Crystal record: Li3TaSSe3 (R3m)

The starting structure is a calculated one from the Open Quantum Materials Database.

How was it computed?
Our DFT code relaxed the cell in r2SCAN, with our DFT code's soft PAW datasets, plane waves to 500 eV, Gaussian smearing of 0.02 eV. That geometry also served for the hybrid HSE06 (our DFT code). A copy was also relaxed with PBEsol (our DFT code) and the machine-learned potential PET-OMAD-S+D3(BJ).

Computing times, on virtual CPUs of a shared AMD EPYC server
Method | k-points | One run
r2SCAN (our DFT code) | 4×4×4 | 42 s on 1 CPU
PBEsol (our DFT code) | 4×4×4 | 30 s on 1 CPU
SCAN (GPAW) | 4×4×4 | not given
sX-LDA (VASP) | 2×2×2 | not given
HSE06 (our DFT code) | 2×2×2 | 38 s on 1 CPU
HSE06+BSE (VASP) | 4×4×4 | not given
PET-OMAD-S+D3(BJ) | n/a | under 1 s on 1 CPU
One run is the wall time to compute the 8-atom cell from scratch, at fixed geometry with those k-points, plus any analysis of its bands, orbitals and charges, which differs between methods. The time of a method with +BSE in its name includes its semilocal bands and screening, but not the run whose gap it borrows.

The formation energy's elemental references include the S8 molecule.

What does the calculation predict?
Property | r2SCAN | HSE06 | PBEsol | PET-OMAD-S+D3(BJ)
Band gap (eV) | 3.05 | 3.63 | 2.70 | n/a
Formation energy (eV/atom) | −1.228 | n/a | −1.022 | −0.932
Volume per atom (Å³) | 30.01 | n/a | 29.20 | 25.77
Mean static permittivity | 4.0 | n/a | 4.2 | n/a
Bulk modulus (GPa) | n/a | n/a | 10 | 12
Mean electronic permittivity | 3.15 | n/a | 3.37 | n/a
Shear modulus (GPa) | n/a | n/a | 6 | 5

In r2SCAN the gap is indirect; the valence edge is mainly Se p; the conduction edge is mainly Ta d. Excitons were added by the Bethe-Salpeter equation (HSE06+BSE, in VASP), on PBEsol bands moved rigidly to the gap of HSE06. In tests, such excitons' binding energies lay up to 35% above those of published calculations. The ions are held still. In a polar crystal their screening weakens the real binding, at times severalfold if it is well under 1 eV. HSE06's gap is often 1 to 3 eV too narrow in a wide-gap crystal, and about 1 eV in a thin film, which puts the excitons too low by as much, and an index up to 15% too high. In HSE06+BSE, the lowest direct exciton's binding energy is 1.65 eV and the lowest bright exciton's energy is 2.62 eV. The binding energy counts from the smallest direct gap, and that exciton is dark or weak.

What is known of its stability?
At 0 K, r2SCAN finds no imaginary vibration at the zone centre, though PET-OMAD-S+D3(BJ) finds it unstable, with imaginary vibration in a supercell of 64 atoms (down to 26i cm⁻¹).

Where are the atoms?
data_Li3TaSSe3
_symmetry_space_group_name_H-M 'R3m'
_symmetry_Int_Tables_number 160
_cell_length_a 8.671
_cell_length_b 8.671
_cell_length_c 11.063
_cell_angle_alpha 90
_cell_angle_beta 90
_cell_angle_gamma 120
loop_
_atom_site_label
_atom_site_fract_x
_atom_site_fract_y
_atom_site_fract_z
Li1 0.1637 0.3275 0.0012
S1 0 0 0.9652
Se1 0.1511 0.3021 0.2406
Ta1 0 0 0.1703